Crystal record: NiSe5 (C2/m)

This crystal was built from PtSe5 (C2/m) by replacing Pt by Ni.

Method
VASP relaxed the cell in r2SCAN+rVV10, with PBE PAW potentials (Ni, Se), a 450 eV cutoff, Gaussian smearing of 0.1 eV. A copy was also relaxed with rev-vdW-DF2 (VASP).

Computing times, on virtual CPUs of a shared AMD EPYC server
Method | k-points | One run
r2SCAN+rVV10 (VASP) | 10×10×4 | not given
rev-vdW-DF2 (VASP) | 10×10×4 | not given
TASK (VASP) | 10×10×4 | not given
PBEsol+DMFT (w2dynamics) | 10×10×4 | 10 min on 8 CPUs
One run is the wall time to compute the 6-atom cell from scratch, at fixed geometry with those k-points, plus any analysis of its bands, orbitals and charges, which differs between methods. DMFT's k-points and times are for primitive cells, which can have fewer atoms, and one run covers its bands and all the iterations of its loop.

The properties listed below are for a state with no moment on Ni.

Structure
Monoclinic, C2/m (No. 12), with a = 7.464 Å, b = 3.563 Å, c = 9.691 Å, β = 94.9°
Se 2c (0, 0, 1/2), 4i (0.383, 0, 0.124), 4i (0.606, 0, 0.324)
Ni 2a (0, 0, 0)

Ni has 4 Se at 2.36 Å.

Properties
Property | Method and value
Formation energy (eV/atom) | r2SCAN+rVV10 gives −0.064, rev-vdW-DF2 gives −0.077
Volume per atom (Å³) | r2SCAN+rVV10 gives 21.40, rev-vdW-DF2 gives 20.65

It has no band gap in r2SCAN+rVV10. Local-orbital LDA in the program SIESTA has no result, as it relaxes the parent to another structure. Dynamical mean-field theory (PBEsol+DMFT in w2dynamics; U = 8.5 eV and J = 0.93 eV on Ni d; a static U of 3 eV on Se p) describes the paramagnet at 600 K. Such results depend on U and J, and some true Mott insulators stay metals. The paramagnet is a Fermi liquid. It has a mass enhancement of 1.2 and no large unscreened d moment.